Relaxed structures: Ga5P3As2

Films of Ga5P3As2 with (11-20) faces were cut to different thicknesses. Each has the bulk's composition, and bare surfaces. Indices refer to the conventional cell of the ordered crystal (R3m). On the cubic axes of the simpler crystal in which P and As aren't told apart, (11-20) is of the type {110}. The in-plane lattice was held at the bulk's, and all atoms relaxed.

Ga5P3As2 (R3m), relaxed in PBEsol (VASP):
{"group": "R3m", "cell": {"a": 3.907, "c": 47.853}, "sites": [["As", "3a", 0, 0, 0.3512], ["As", "3a", 0, 0, 0.9489], ["Ga", "3a", 0, 0, 0.1993], ["Ga", "3a", 0, 0, 0.4024], ["Ga", "3a", 0, 0, 0.5976], ["Ga", "3a", 0, 0, 0.8008], ["Ga", "3a", 0, 0, 0.9999], ["P", "3a", 0, 0, 0.15], ["P", "3a", 0, 0, 0.5484], ["P", "3a", 0, 0, 0.7515]]}

The (11-20) surface of Ga5P3As2 (R3m), 3.9 Å film, relaxed in PBEsol (VASP):
20
Lattice="16.1154 0.0011 0 -0.9473 6.6986 0 0 0 14.9555" pbc="T T F"
As 15.017 1.108 6.169
As 1.766 3.897 6.163
P 4.603 6.589 6.349
P 8.381 2.493 6.361
P 11.215 5.105 6.354
Ga 12.914 0.444 7.189
Ga 6.317 1.895 7.238
Ga -0.334 3.191 7.174
Ga 9.151 4.505 7.225
Ga 2.545 5.946 7.221
Ga 9.624 1.155 7.73
Ga 3.018 2.597 7.733
Ga 5.843 5.244 7.716
Ga 12.441 3.793 7.769
Ga -0.807 6.541 7.783
P 11.688 1.756 8.603
P 5.077 3.24 8.605
P 7.907 5.842 8.593
As 2.24 0.548 8.792
As 14.544 4.457 8.789

The (11-20) surface of Ga5P3As2 (R3m), 5.9 Å film, relaxed in PBEsol (VASP):
30
Lattice="16.1154 0.0011 0 -0.9473 6.6986 0 0 0 16.9089" pbc="T T F"
As 15.128 0.95 6.19
As 1.981 3.657 6.193
P 8.538 2.344 6.335
P 11.318 5.003 6.33
P 4.813 6.388 6.334
Ga -0.328 3.201 6.803
Ga 2.594 5.91 6.827
Ga 12.843 0.496 6.871
Ga 6.337 1.872 6.895
Ga 9.118 4.526 6.891
Ga 15.9 0.219 8.457
As 2.25 0.503 8.455
Ga 9.308 1.491 8.453
P 11.669 1.801 8.455
Ga 2.759 2.912 8.455
P 5.129 3.179 8.453
Ga 12.068 4.164 8.455
As 14.525 4.489 8.456
Ga 5.569 5.532 8.452
P 7.927 5.835 8.453
Ga 12.842 0.497 10.039
Ga 6.337 1.872 10.011
Ga 9.116 4.527 10.016
Ga -0.328 3.201 10.109
Ga 2.596 5.91 10.082
P 8.538 2.344 10.572
P 11.315 5.004 10.579
P 4.816 6.387 10.571
As 15.127 0.951 10.723
As 1.982 3.657 10.717

The (11-20) surface of Ga5P3As2 (R3m), 7.8 Å film, relaxed in PBEsol (VASP):
40
Lattice="16.1154 0.0011 0 -0.9473 6.6986 0 0 0 18.8623" pbc="T T F"
As 15.122 0.949 6.126
As 1.977 3.665 6.125
P 11.309 5.003 6.345
P 4.834 6.391 6.343
P 8.538 2.35 6.351
Ga -0.286 3.146 6.871
Ga 2.643 5.859 6.908
Ga 12.896 0.455 6.975
Ga 6.373 1.842 7.015
Ga 9.148 4.492 7.019
Ga 15.997 0.119 8.28
Ga 2.813 2.832 8.295
Ga 9.374 1.423 8.362
Ga 12.145 4.084 8.356
Ga 5.616 5.473 8.378
As 2.308 0.449 8.491
P 11.716 1.748 8.51
P 5.153 3.143 8.504
As 14.577 4.428 8.496
P 7.959 5.795 8.526
P 8.433 2.446 10.336
As 15.05 1.078 10.367
As 1.834 3.798 10.372
P 11.242 5.097 10.352
P 4.679 6.492 10.358
Ga 12.618 0.735 10.506
Ga 6.09 2.124 10.484
Ga 8.9 4.773 10.5
Ga 15.523 3.469 10.582
Ga 2.339 6.181 10.567
Ga 9.622 1.144 11.844
Ga 5.899 5.192 11.848
Ga 12.423 3.805 11.887
Ga 3.117 2.51 11.955
Ga -0.76 6.495 11.992
P 11.783 1.653 12.517
P 5.308 3.042 12.519
P 8.064 5.699 12.511
As 2.451 0.316 12.737
As 14.649 4.298 12.736
